Relaxed structures: TaSn2S3Se3

In TaSn2S3Se3 at 0.5 GPa, every Ta atom was replaced by Ti, Nb or Mo. Each began in the structure of TaSn2S3Se3, and the atoms and the lattice relaxed at 0.5 GPa within its symmetry.

TaSn2S3Se3 (P3m1), at 0.5 GPa, relaxed in rev-vdW-DF2 (VASP):
{"group": "P3m1", "cell": {"a": 3.641, "c": 17.856}, "sites": [["S", "1b", "1/3", "2/3", 0.4168], ["S", "1c", "2/3", "1/3", 0.2488], ["S", "1c", "2/3", "1/3", 0.5758], ["Se", "1b", "1/3", "2/3", 0.0929], ["Se", "1b", "1/3", "2/3", 0.7533], ["Se", "1c", "2/3", "1/3", 0.9152], ["Sn", "1a", 0, 0, 0.3331], ["Sn", "1a", 0, 0, 0.66], ["Ta", "1a", 0, 0, 0.0041]]}

TiSn2S3Se3 (P3m1), at 0.5 GPa, relaxed in rev-vdW-DF2 (VASP):
{"group": "P3m1", "cell": {"a": 3.662, "c": 17.668}, "sites": [["S", "1b", "1/3", "2/3", 0.4167], ["S", "1c", "2/3", "1/3", 0.2479], ["S", "1c", "2/3", "1/3", 0.576], ["Se", "1b", "1/3", "2/3", 0.0881], ["Se", "1b", "1/3", "2/3", 0.7545], ["Se", "1c", "2/3", "1/3", 0.9196], ["Sn", "1a", 0, 0, 0.3324], ["Sn", "1a", 0, 0, 0.6608], ["Ti", "1a", 0, 0, 0.004]]}

NbSn2S3Se3 (P3m1), at 0.5 GPa, relaxed in rev-vdW-DF2 (VASP):
{"group": "P3m1", "cell": {"a": 3.642, "c": 17.771}, "sites": [["Nb", "1a", 0, 0, 0.004], ["S", "1b", "1/3", "2/3", 0.4165], ["S", "1c", "2/3", "1/3", 0.2478], ["S", "1c", "2/3", "1/3", 0.5761], ["Se", "1b", "1/3", "2/3", 0.0937], ["Se", "1b", "1/3", "2/3", 0.7545], ["Se", "1c", "2/3", "1/3", 0.9142], ["Sn", "1a", 0, 0, 0.3324], ["Sn", "1a", 0, 0, 0.6607]]}

MoSn2S3Se3 (P3m1), at 0.5 GPa, relaxed in rev-vdW-DF2 (VASP):
{"group": "P3m1", "cell": {"a": 3.613, "c": 17.688}, "sites": [["Mo", "1a", 0, 0, 0.004], ["S", "1b", "1/3", "2/3", 0.4156], ["S", "1c", "2/3", "1/3", 0.2448], ["S", "1c", "2/3", "1/3", 0.5771], ["Se", "1b", "1/3", "2/3", 0.0913], ["Se", "1b", "1/3", "2/3", 0.7575], ["Se", "1c", "2/3", "1/3", 0.9165], ["Sn", "1a", 0, 0, 0.3305], ["Sn", "1a", 0, 0, 0.6627]]}
